Relaxed structures: ScNi2Ga

In ScNi2Ga, one Sc atom in 8 was replaced by Li, Ti or Hf. All runs used one cell of 32 atoms, in which the atoms and the lattice relaxed.

ScNi2Ga (Fm-3m), relaxed in HSE06:
{"group": "Fm-3m", "cell": {"a": 6.007}, "sites": [["Ga", "4b", 0, 0, 0.5], ["Ni", "8c", 0.25, 0.25, 0.25], ["Sc", "4a", 0, 0, 0]]}

Li substituting for Sc in ScNi2Ga (Fm-3m), 1 in 8, relaxed in r2SCAN:
{"group": "Fm-3m", "cell": {"a": 11.904}, "sites": [["Ga", "8c", 0.25, 0.25, 0.25], ["Ga", "24e", 0, 0, 0.2478], ["Li", "4a", 0, 0, 0], ["Ni", "32f", 0.1209, 0.1209, 0.1209], ["Ni", "32f", 0.1247, 0.1247, 0.3753], ["Sc", "4b", 0, 0, 0.5], ["Sc", "24d", 0, 0.25, 0.25]]}

Li substituting for Sc in ScNi2Ga (Fm-3m), 1 in 8, relaxed in PBEsol:
{"group": "Fm-3m", "cell": {"a": 11.848}, "sites": [["Ga", "8c", 0.25, 0.25, 0.25], ["Ga", "24e", 0, 0, 0.2481], ["Li", "4a", 0, 0, 0], ["Ni", "32f", 0.1208, 0.1208, 0.1208], ["Ni", "32f", 0.1247, 0.1247, 0.3753], ["Sc", "4b", 0, 0, 0.5], ["Sc", "24d", 0, 0.25, 0.25]]}

Li substituting for Sc in ScNi2Ga (Fm-3m), 1 in 8, relaxed in r2SCAN+rVV10:
{"group": "Fm-3m", "cell": {"a": 11.862}, "sites": [["Ga", "8c", 0.25, 0.25, 0.25], ["Ga", "24e", 0, 0, 0.2478], ["Li", "4a", 0, 0, 0], ["Ni", "32f", 0.1208, 0.1208, 0.1208], ["Ni", "32f", 0.1247, 0.1247, 0.3753], ["Sc", "4b", 0, 0, 0.5], ["Sc", "24d", 0, 0.25, 0.25]]}

Li substituting for Sc in ScNi2Ga (Fm-3m), 1 in 8, relaxed in HSE06:
{"group": "Fm-3m", "cell": {"a": 11.944}, "sites": [["Ga", "8c", 0.25, 0.25, 0.25], ["Ga", "24e", 0, 0, 0.2474], ["Li", "4a", 0, 0, 0], ["Ni", "32f", 0.1209, 0.1209, 0.1209], ["Ni", "32f", 0.1248, 0.1248, 0.3752], ["Sc", "4b", 0, 0, 0.5], ["Sc", "24d", 0, 0.25, 0.25]]}

Ti substituting for Sc in ScNi2Ga (Fm-3m), 1 in 8, relaxed in r2SCAN:
{"group": "Fm-3m", "cell": {"a": 11.938}, "sites": [["Ga", "8c", 0.25, 0.25, 0.25], ["Ga", "24e", 0, 0, 0.2498], ["Ni", "32f", 0.1207, 0.1207, 0.1207], ["Ni", "32f", 0.1249, 0.1249, 0.3751], ["Sc", "4b", 0, 0, 0.5], ["Sc", "24d", 0, 0.25, 0.25], ["Ti", "4a", 0, 0, 0]]}

Ti substituting for Sc in ScNi2Ga (Fm-3m), 1 in 8, relaxed in PBEsol:
{"group": "Fm-3m", "cell": {"a": 11.881}, "sites": [["Ga", "8c", 0.25, 0.25, 0.25], ["Ga", "24e", 0, 0, 0.2499], ["Ni", "32f", 0.1209, 0.1209, 0.1209], ["Ni", "32f", 0.1249, 0.1249, 0.3751], ["Sc", "4b", 0, 0, 0.5], ["Sc", "24d", 0, 0.25, 0.25], ["Ti", "4a", 0, 0, 0]]}

Ti substituting for Sc in ScNi2Ga (Fm-3m), 1 in 8, relaxed in r2SCAN+rVV10:
{"group": "Fm-3m", "cell": {"a": 11.896}, "sites": [["Ga", "8c", 0.25, 0.25, 0.25], ["Ga", "24e", 0, 0, 0.2498], ["Ni", "32f", 0.1208, 0.1208, 0.1208], ["Ni", "32f", 0.1249, 0.1249, 0.3751], ["Sc", "4b", 0, 0, 0.5], ["Sc", "24d", 0, 0.25, 0.25], ["Ti", "4a", 0, 0, 0]]}

Ti substituting for Sc in ScNi2Ga (Fm-3m), 1 in 8, relaxed in HSE06:
{"group": "Fm-3m", "cell": {"a": 11.973}, "sites": [["Ga", "8c", 0.25, 0.25, 0.25], ["Ga", "24e", 0, 0, 0.2493], ["Ni", "32f", 0.1204, 0.1204, 0.1204], ["Ni", "32f", 0.1249, 0.1249, 0.3751], ["Sc", "4b", 0, 0, 0.5], ["Sc", "24d", 0, 0.25, 0.25], ["Ti", "4a", 0, 0, 0]]}

Hf substituting for Sc in ScNi2Ga (Fm-3m), 1 in 8, relaxed in r2SCAN:
{"group": "Fm-3m", "cell": {"a": 11.985}, "sites": [["Ga", "8c", 0.25, 0.25, 0.25], ["Ga", "24e", 0, 0, 0.251], ["Hf", "4a", 0, 0, 0], ["Ni", "32f", 0.1245, 0.1245, 0.1245], ["Ni", "32f", 0.125, 0.125, 0.375], ["Sc", "4b", 0, 0, 0.5], ["Sc", "24d", 0, 0.25, 0.25]]}

Hf substituting for Sc in ScNi2Ga (Fm-3m), 1 in 8, relaxed in PBEsol:
{"group": "Fm-3m", "cell": {"a": 11.929}, "sites": [["Ga", "8c", 0.25, 0.25, 0.25], ["Ga", "24e", 0, 0, 0.2511], ["Hf", "4a", 0, 0, 0], ["Ni", "32f", 0.1247, 0.1247, 0.1247], ["Ni", "32f", 0.1251, 0.1251, 0.3749], ["Sc", "4b", 0, 0, 0.5], ["Sc", "24d", 0, 0.25, 0.25]]}

Hf substituting for Sc in ScNi2Ga (Fm-3m), 1 in 8, relaxed in r2SCAN+rVV10:
{"group": "Fm-3m", "cell": {"a": 11.943}, "sites": [["Ga", "8c", 0.25, 0.25, 0.25], ["Ga", "24e", 0, 0, 0.251], ["Hf", "4a", 0, 0, 0], ["Ni", "32f", 0.1245, 0.1245, 0.1245], ["Ni", "32f", 0.125, 0.125, 0.375], ["Sc", "4b", 0, 0, 0.5], ["Sc", "24d", 0, 0.25, 0.25]]}

Hf substituting for Sc in ScNi2Ga (Fm-3m), 1 in 8, relaxed in HSE06:
{"group": "Fm-3m", "cell": {"a": 12.024}, "sites": [["Ga", "8c", 0.25, 0.25, 0.25], ["Ga", "24e", 0, 0, 0.251], ["Hf", "4a", 0, 0, 0], ["Ni", "32f", 0.1244, 0.1244, 0.1244], ["Ni", "32f", 0.1251, 0.1251, 0.3749], ["Sc", "4b", 0, 0, 0.5], ["Sc", "24d", 0, 0.25, 0.25]]}
